Computed properties of Au3AlGa2S3Se3 (Cm)

Au3AlGa2S3Se3 was built from InGaSSe (R3m; itself made from InSe by substitution) by replacing 33.3% of the Ga by Al in an ordered pattern, then replacing In by Au.

Method
r2SCAN+D3(BJ): meta-GGA DFT, gave the structure
rVV10: plane-wave DFT, relaxed for itself

Computing times, on virtual CPUs of a shared Intel Xeon (Granite Rapids) server
Method | k-points | One run
r2SCAN+D3(BJ) | 6×6×4 | 5.4 min on 2 CPUs
rVV10 | 6×6×4 | 3.2 min on 2 CPUs
r2SCAN | 6×6×4 | 4 min on 1 CPU
One run is the wall time to compute the 12-atom cell from scratch, at fixed geometry with those k-points, plus any analysis of its bands, orbitals and charges, which differs between methods.

An atom moved by 2.0 Å as the cell relaxed, so its bonds may not be those that it was built with. The cell's proportions changed by 110% as it relaxed. A machine-learned potential finds that this structure, once disturbed, distorts and gains at least 25 meV per atom. The formation energy's elemental references include the S8 molecule. The density of states is a broadened average over interpolated bands, and can be 20% or more from the value at the Fermi level itself.

Properties
Formation energy (eV/atom): r2SCAN+D3(BJ) gives −0.382, rVV10 gives −0.339
Volume per atom (Å³): r2SCAN+D3(BJ) gives 22.25, rVV10 gives 23.30
Density of states within 0.4 eV of E_F (states/eV per atom): r2SCAN+D3(BJ) gives 0.20, rVV10 gives 0.24

It has no band gap in r2SCAN+D3(BJ).

Structure
The crystal is monoclinic (Cm). Its primitive cell in POSCAR format:
Au3AlGa2S3Se3
1.0
4.8704 -2.8119 -2.0864
-0.2013 -5.9725 -1.0432
3.6616 -2.114 -10.5726
S Al Ga Se Au
3 1 2 3 3
Direct
0.4225 0.0075 0.8676
0.7633 0.3259 0.8676
0.0317 0.6667 0.9389
0.6145 0.6667 0.976
0.8646 0.0426 0.0394
0.2406 0.2907 0.0394
0.1663 0.6667 0.2535
0.3253 0.8993 0.5445
0.558 0.434 0.5445
0.3606 0.6667 0.3834
0.7475 0.1513 0.2823
0.232 0.1821 0.2823